Computed properties of Tl3NSe2S (Cm)

Tl3NSe2S was built from Tl3AsSe3 (R3m) by replacing As by N, then replacing 33.3% of the Se by S in an ordered pattern.

Structure relaxed by PBE in the program VASP. Also run on that structure: the hybrid HSE06 (VASP). Relaxed separately: the machine-learned potential PET-MAD-S 1.6.

Computing times, on virtual CPUs of a shared server
Method | k-points | One run
PBE (VASP) | 5×5×5 | 1.8 min on 1 CPU
r2SCAN (VASP) | 5×5×5 | 4.5 min on 1 CPU
HSE06 (VASP) | 3×3×3 | 4.7 min on 4 CPUs
PET-MAD-S 1.6 | n/a | under 1 s on 1 CPU
One run is the wall time to compute the 7-atom cell from scratch, at fixed geometry with those k-points, plus any analysis of its bands, orbitals and charges, which differs between methods.

The HSE06 k-mesh misses a band edge, which was reached by a step of 0.41 eV along the PBE bands. Spin-orbit coupling is left out of the properties listed below, though the crystal holds Tl. The formation energy's elemental references include the S8 molecule.

The crystal is monoclinic (Cm). Its primitive cell in JSON:
{"lattice_angstrom": [[4.9983, -2.7084, -2.4285], [-4.895, -2.8261, -2.0501], [0.1536, 5.6828, -2.4285]], "species": ["N", "S", "Se", "Se", "Tl", "Tl", "Tl"], "fractional": [[0.2522, 0.2475, 0.2522], [0.237, 0.9492, 0.237], [0.3007, 0.3023, 0.9663], [0.9663, 0.3023, 0.3007], [0.4645, 0.8355, 0.8545], [0.8357, 0.4387, 0.8357], [0.8545, 0.8355, 0.4645]]}

Method | Band gap (eV) | Formation energy (eV/atom) | Volume per atom (Å³)
PBE | 0.28 | 0.090 | 27.44
HSE06 | 0.95 | n/a | n/a
PET-MAD-S 1.6 | n/a | 0.039 | 25.68

Local-orbital LDA in the program CP2K disagrees on the volume per atom, giving 23.00 Å³.

At 0 K, PET-MAD-S 1.6 finds it unstable, with imaginary vibration at the zone centre (down to 35i cm⁻¹). In PBE it is unstable against its elements.